Relaxed structures: Cs2HF

A uniaxial stress strained Cs2HF along [0001]. Positive strain is tensile. Indices refer to the conventional cell of the ordered crystal (R-3m). On the cubic axes of the simpler crystal in which H and F aren't told apart, [0001] is of the type <111>. The atoms and the rest of the lattice relaxed, so that the only stress is the imposed one.

Cs2HF (R-3m), -1.2% uniaxial strain along [0001], relaxed in PBE (GPAW):
{"group": "R-3m", "cell": {"a": 4.435, "c": 21.508}, "sites": [["Cs", "6c", 0, 0, 0.2464], ["F", "3b", 0, 0, 0.5], ["H", "3a", 0, 0, 0]]}

Cs2HF (R-3m), +1.2% uniaxial strain along [0001], relaxed in PBE (GPAW):
{"group": "R-3m", "cell": {"a": 4.405, "c": 22.03}, "sites": [["Cs", "6c", 0, 0, 0.2463], ["F", "3b", 0, 0, 0.5], ["H", "3a", 0, 0, 0]]}

Cs2HF (R-3m), +2.4% uniaxial strain along [0001], relaxed in PBE (GPAW):
{"group": "R-3m", "cell": {"a": 4.391, "c": 22.292}, "sites": [["Cs", "6c", 0, 0, 0.2463], ["F", "3b", 0, 0, 0.5], ["H", "3a", 0, 0, 0]]}

Cs2HF (R-3m), +2.4% uniaxial strain along [0001], other dimensions held, relaxed in PBE (GPAW):
{"group": "R-3m", "cell": {"a": 4.42, "c": 22.292}, "sites": [["Cs", "6c", 0, 0, 0.2461], ["F", "3b", 0, 0, 0.5], ["H", "3a", 0, 0, 0]]}
